Relaxed structures: NbPt2Si3

One point defect at a time was put into NbPt2Si3: Si vacancy (next to 2 Nb, 4 Pt and 2 Si); Nb-on-Pt antisite (5-fold site); Nb interstitial. The perfect cell has 24 atoms. Its lattice was held, and the atoms relaxed.

A neutral Si vacancy (next to 2 Nb, 4 Pt and 2 Si) in NbPt2Si3 (Pmc21), 24-atom cell, relaxed in LDA (VASP):
23
Lattice="-3.5467 0 -5.4584 3.5467 0 -5.4584 0 -9.2439 0" pbc="T T T"
Si 0.026 -8.15 -9.046
Pt -0.083 -2.599 -8.211
Pt -1.773 -0.267 -8.177
Nb 0.008 -5.595 -8.138
Si 1.773 -3.852 -7.4
Si 1.773 -7.257 -7.196
Si -1.773 -3.993 -7.214
Si -1.773 -7.254 -7.127
Si 0.022 -1.117 -6.31
Pt -1.773 -9.051 -5.453
Pt 1.773 -8.916 -5.445
Pt 0.007 -6.633 -5.449
Pt 3.54 -6.633 -5.449
Nb 0.056 -3.659 -5.42
Nb 3.491 -3.659 -5.42
Si -1.773 -5.243 -4.56
Si 1.773 -5.283 -4.513
Si 1.773 -1.962 -4.488
Si -0.026 -8.15 -3.587
Pt 0.083 -2.599 -2.752
Nb -0.008 -5.595 -2.68
Pt -1.773 -0.315 -2.736
Si -0.022 -1.117 -0.852

A neutral Nb-on-Pt antisite (5-fold site) in NbPt2Si3 (Pmc21), 24-atom cell, relaxed in LDA (VASP):
24
Lattice="-3.5467 0 -5.4584 3.5467 0 -5.4584 0 -9.2439 0" pbc="T T T"
Nb 0 -3.602 -10.9
Si 0 -8.186 -9.014
Nb 0 -5.586 -8.255
Pt 0 -2.615 -8.18
Pt -1.791 -0.324 -8.134
Pt 1.791 -0.324 -8.134
Si -1.632 -7.251 -7.255
Si 1.632 -7.251 -7.255
Si -1.78 -3.973 -7.264
Si 1.78 -3.973 -7.264
Si 0 -1.152 -6.281
Pt 0 -6.6 -5.451
Pt -1.741 -8.913 -5.41
Pt 1.741 -8.913 -5.41
Nb 0 -3.648 -5.432
Si -1.759 -5.21 -4.546
Si 1.759 -5.21 -4.546
Si -1.761 -2.01 -4.439
Si 1.761 -2.01 -4.439
Si 0 -8.155 -3.602
Pt 0 -2.595 -2.714
Nb 0 -5.579 -2.649
Si 0 -1.089 -0.807
Nb 0 -6.757 -0.139

A neutral Nb interstitial in NbPt2Si3 (Pmc21), 24-atom cell, relaxed in LDA (VASP):
25
Lattice="-3.5467 0 -5.4584 3.5467 0 -5.4584 0 -9.2439 0" pbc="T T T"
Si -0.105 -8.077 -9.079
Nb -0.08 -5.591 -8.19
Pt 0.32 -2.411 -8.204
Pt 1.702 -0.06 -8.201
Si -1.844 -7.388 -7.39
Si 1.702 -7.129 -7.178
Si 1.702 -4.025 -7.161
Si -1.844 -5.15 -6.461
Si -0.063 -1.009 -6.358
Pt -1.844 -8.816 -5.492
Pt -0.134 -6.559 -5.461
Pt 3.539 -6.559 -5.461
Nb -0.067 -3.558 -5.453
Nb 3.472 -3.558 -5.453
Pt 1.702 -8.77 -5.447
Si 1.702 -5.316 -4.674
Si 1.702 -1.817 -4.707
Si -1.844 -1.825 -4.647
Si -1.844 -4.835 -4.199
Si -0.037 -8.077 -3.621
Nb 1.702 -3.551 -2.822
Pt 1.702 -0.439 -2.763
Nb -0.062 -5.591 -2.732
Pt -0.462 -2.411 -2.745
Si -0.079 -1.009 -0.9
